TiTaPdAl3 (Amm2)

This crystal was built from TiTaPtAl3 (Amm2; itself made from TiAl2 by substitution) by replacing Pt by Pd.

We optimised the atoms and lattice with plane-wave r2SCAN, keeping the symmetry. For comparison we relaxed it with the hybrid HSE06.

Computing times, on virtual CPUs of a shared AMD EPYC server
Method | k-points | One run
r2SCAN | 9×10×10 | 89 s on 1 CPU
r2SCAN+D3(BJ)-ATM | 9×10×10 | 65 s on 1 CPU
HSEsol | 7×8×8 | 82 s on 4 CPUs
HSE06 | 7×8×8 | 2.2 min on 4 CPUs
One run is the wall time to compute the 6-atom cell from scratch, at fixed geometry with those k-points, plus any analysis of its bands, orbitals and charges, which differs between methods.

The plasma energy is the unscreened one, from the bands' slopes on the Fermi surface, which was sampled on a fine grid of its own, and not on the k-mesh. It is not the plasmon's energy, which is shifted by transitions between bands. Among metals that have been measured, Drude fits to optical data mostly come within 10% of such values for simple and noble metals. They are up to about 40% lower for transition metals and their compounds, and lower still for strongly correlated ones. The mean over directions is a root mean square. Spin-orbit coupling can matter with Ta: in tests on metals with 5d elements, it lowered the plasma energy by 5% typically and 17% at most. The resistivity is only the part that phonons cause in a perfect, ordered crystal, by the Boltzmann equation with harmonic phonons and no thermal expansion. In tests, half of 74 compounds measured 1.1 to 2 times r2SCAN's value, or 1.2 to 2.1 times PBEsol's, in part from their defects. A quarter measured more, carbides often several times as much, and a few about a third less than was computed. Spin-orbit coupling is left out, and can matter with Ta: in tests with Ta, W, Re, Ir and Pt, leaving it out put the resistivity 4 to 36% low. The mean over directions is the inverse of the mean conductivity, and is near a polycrystal's value. HSE06 tends to make a metal's bands too wide and its moments too large, so a GGA is often nearer to measurement.

The crystal is orthorhombic (Amm2). Its primitive cell in POSCAR format:
TiTaPdAl3
1.0
3.8461 0 0
0 1.9637 6.209
0 -1.9637 6.209
Al Ti Ta Pd
3 1 1 1
Direct
0.5 0.0004 0.0004
0.5 0.3355 0.3355
0.5 0.6632 0.6632
0 0.1668 0.1668
0 0.8317 0.8317
0 0.5024 0.5024

Property | Method and value
Formation energy (eV/atom) | r2SCAN gives −0.497, HSE06 gives −0.555
Volume per atom (Å³) | r2SCAN gives 15.63, HSE06 gives 15.64
Resistivity from phonons at 300 K (mean over directions), in μΩ cm | r2SCAN gives 25.4
Drude plasma energy (mean over directions), in eV | r2SCAN gives 3.55

It has no band gap in r2SCAN. It has none in HSEsol or HSE06 either. The force field EAM has no result, as it relaxes the crystal to another structure.

At 0 K, r2SCAN finds no imaginary vibration in a supercell of 288 atoms.